Computed properties of TiPdNi2Ge4 (Pm)

TiPdNi2Ge4 was built from RuPdNi2Ge4 (Pm; itself made from NiGe by substitution) by replacing Ru by Ti.

Method
Structure relaxed by PBEsol in the program GPAW. Relaxed separately: the machine-learned potential MACE-MPA-0.

Computing times, on virtual CPUs of a shared server
Method | k-points | One run
PBEsol (GPAW) | 6×11×6 | 2.5 min on 8 CPUs
MACE-MPA-0 | n/a | under 1 s on 1 CPU
One run is the wall time to compute the 8-atom cell from scratch, at fixed geometry with those k-points, plus any analysis of its bands, orbitals and charges, which differs between methods.

The density of states is a broadened average over interpolated bands, and can be 20% or more from the value at the Fermi level itself. The properties listed below are for a state with no moment on Ni.

Structure
data_TiPdNi2Ge4
_symmetry_space_group_name_H-M 'Pm'
_symmetry_Int_Tables_number 6
_cell_length_a 5.574
_cell_length_b 3.564
_cell_length_c 5.972
_cell_angle_alpha 90
_cell_angle_beta 90.14
_cell_angle_gamma 90
loop_
_atom_site_label
_atom_site_fract_x
_atom_site_fract_y
_atom_site_fract_z
Ni1 0.503 0 0.6948
Ni2 0.9973 0.5 0.1751
Ge1 0.6876 0 0.0925
Ge2 0.3406 0.5 0.9095
Ge3 0.1619 0 0.407
Ge4 0.8057 0.5 0.5853
Ti1 0.0238 0 0.8206
Pd1 0.48 0.5 0.3152

Properties
Property | PBEsol | MACE-MPA-0
Formation energy (eV/atom) | −0.333 | −0.304
Volume per atom (Å³) | 14.83 | 15.31
Bulk modulus (GPa) | n/a | 113
Density of states at E_F (states/eV per atom) | 0.64 | n/a

It has no band gap in PBEsol, and the states at the Fermi level are mainly Ni d and Ti d.

Stability
At 0 K, MACE-MPA-0 finds no imaginary vibration in a supercell of 64 atoms.